Computed properties of CsLiO (P4/nmm)

CsLiO was modelled from KLiO (P4/nmm) by replacing K by Cs.

Method
PBEsol: plane-wave DFT (Quantum ESPRESSO), gave the structure
HSE06: hybrid DFT (VASP), at the PBEsol geometry
PET-OMat-S: machine-learned potential, relaxed for itself

Computing times, on virtual CPUs of a shared AMD EPYC server
Method | k-points | One run
PBEsol (Quantum ESPRESSO) | 8×8×5 | 2.8 min on 1 CPU
TPSS (VASP) | 8×8×5 | not given
B3PW91 (VASP) | 4×4×3 | not given
HSE06 (VASP) | 4×4×3 | not given
RPA@r2SCAN (VASP) | n/a | not given
PET-OMat-S | n/a | under 1 s on 1 CPU
One run is the wall time to compute the 6-atom cell from scratch, at fixed geometry with those k-points, plus any analysis of its bands, orbitals and charges, which differs between methods. Semilocal runs correct the energies, forces and stresses of HSE06 (VASP) for a coarse k-mesh, and a single run's time leaves them out. The RPA's time for a cell covers about twenty starts of its program, on the primitive cell and several k-meshes, which count as one run.

The cell's proportions changed by 37% as it relaxed. For the thermal conductivity, force constants were fitted to randomly displaced supercells, with k-meshes of their own, for the phonons' Boltzmann equation with three-phonon, four-phonon and isotope scattering. The crystal is perfect, ordered and at its 0 K volume, and conduction and scattering by electrons are left out. With PBEsol, half of about 90 measured crystals came within a fifth and nine in ten within a factor of 1.7, not counting the softest and most anharmonic, for which no value is given. Heat that tunnels between modes is added, by Wigner's formula. Where vibrations are sensitive to thermal motion, as here, PBEsol has typically come out a sixth too low. A random alloy can conduct several times less than an ordered one, and tens of times less if its masses differ widely. The HSE06 k-mesh is coarse, which can put its gap about 0.05 eV off.

Structure
{"space_group": "P4/nmm (No. 129, origin choice 1)", "abc_angstrom": [3.553, 3.553, 8.523], "angles": [90, 90, 90], "sites": [["Li", "2a", 0, 0, 0], ["O", "2c", 0, 0.5, 0.1166], ["Cs", "2c", 0.5, 0, 0.2889]]}

Properties
Band gap (eV): PBEsol gives 1.75, HSE06 gives 2.90
Formation energy (eV/atom): PBEsol gives −1.469
Volume per atom (Å³): PBEsol gives 17.93, PET-OMat-S gives 19.41
Mean lattice thermal conductivity at 300 K (W/(m K)): PBEsol gives 3.88

In PBEsol the gap is indirect; the valence edge is mainly O p; the conduction edge is mainly Cs s and Cs p. TPSS in the program VASP disagrees on the volume per atom, giving 21.11 Å³.

Stability
At 0 K, PBEsol finds no imaginary vibration at the zone centre. The RPA's numerical error is about 5 meV per atom in a crystal with a clear gap and 15 in one without, or at times three times that, so it doesn't resolve smaller differences. In RPA@r2SCAN (VASP), at the PBEsol geometry and so with some strain energy, this crystal's formation energy from the elements is −1.563 eV/atom.